BaCoNiF6 (Cc)

The starting structure is that of LiSrNiF6 (P-31c), with Sr replaced by Ba, and Li replaced by Co.

Method
VASP relaxed the atoms and the lattice in PBE+U, with PBE PAW potentials (F, Co, Ni_pv, Ba_sv_GW), a 520 eV cutoff, Gaussian smearing of 0.05 eV, U = 3.32 eV on Co d, U = 6.2 eV on Ni d and 5×5×2 k-points along the computed cell's own vectors. r2SCAN was run once at that geometry, with no U, from the same starting spins. The spins are collinear and spin–orbit coupling is left out, so no moment has an orbital part. An atom's moment is the part within a sphere round it, so the atoms' moments needn't add up to the cell's. In a test, such moments on V to Ni lay typically 0.2 to 0.4 μB from measured ordered moments. In a test, a search of spin orders like the one below ended with antiparallel spins for three in four known antiferromagnets, and with parallel ones for seven in eight ferromagnets.

Computing times, on virtual CPUs of a shared Intel Xeon server
Method | k-points | Work | Runs | Total CPU time
PBE+U (VASP) | 5×5×2 | 1 cell of 18 atoms, relaxed | 14 | 12 h
r2SCAN (VASP) | 5×5×2 | 1 cell of 18 atoms, fixed geometry | 1 | 14 h
A total includes any relaxation, mostly from another method's geometry, and further runs for band edges, spin states, other properties or references, whose cells and meshes can differ.

The relaxed crystal lies within 0.1 Å of the higher symmetry P-31c. In a test of crystals so near a higher symmetry, about one in twenty had stopped over 1 meV per atom short of its minimum. The PBE+U formation energy is against the pure elements, each relaxed by the same method but with no U on Co or Ni. It includes the fitted corrections of Wang et al. (2021) that the Materials Project uses: −0.462 eV for each F, −1.638 eV for each Co and −2.541 eV for each Ni. In a test on known compounds, such values lay typically 0.05 eV per atom from measured enthalpies, and over 0.18 in one case of ten. It doesn't show whether the crystal is stable against other compounds.

Results
Net spin moment of the 18-atom cell: PBE+U gives 2.00 μB, r2SCAN gives 2.00 μB
Formation energy: PBE+U gives −2.988 eV/atom
Volume: PBE+U gives 15.78 Å³ per atom

In PBE+U the state given has antiparallel spins that don't cancel, and a gap at the computed k-points. Its spins started with sizes of 4 μB on Co and 3 μB on Ni. The crystal was first relaxed from a start with parallel spins, and two other patterns of signs were then tried at that geometry. The lower lay 1 meV per atom of Co or Ni below the first state, so it was relaxed in its turn and was taken further. The first had parallel spins, with a net moment of 10.00 μB for this cell. So small a difference leaves the true order open. While the symmetry was kept, the lowest of these states had partly filled d levels and no gap. So it was relaxed again with no symmetry, which lets the d orbitals fill otherwise. That lowered it by 100 meV per atom, and gave the structure and values here. The orders weren't compared again. Any distortions of under 0.02 Å were then averaged out. The crystal started in the space group P-31c and ended in Cc. That change may belong to this one state at 0 K, and need not be seen in a sample.

Structure
The crystal is monoclinic, Cc (No. 9), with a = 5.426 Å, b = 9.376 Å, c = 11.165 Å, β = 90.0°. These and the sites are of the conventional cell, and the computed one has 18 atoms.

Element | Site | Position | Spin moment in PBE+U (μB) | Spin moment in r2SCAN (μB)
F | 4a | 0.1872, 0.1852, 0.6477 | 0.00 | 0.00
F | 4a | 0.1241, 0.4983, 0.1479 | 0.00 | 0.00
F | 4a | 0.1845, 0.1902, 0.1463 | 0.00 | 0.00
F | 4a | 0.3054, 0.3113, 0.3522 | 0.00 | 0.00
F | 4a | 0.3136, 0.6872, 0.3504 | 0.00 | 0.00
F | 4a | 0.3706, 0.0023, 0.8509 | 0.00 | 0.00
Co | 4a | 0.4981, 0.1665, 0.2492 | 2.79 | 2.77
Ni | 4a | 0.4983, 0.1670, 0.7492 | −1.84 | −1.76
Ba | 4a | 0.4973, 0.4994, 0.4992 | 0.00 | 0.00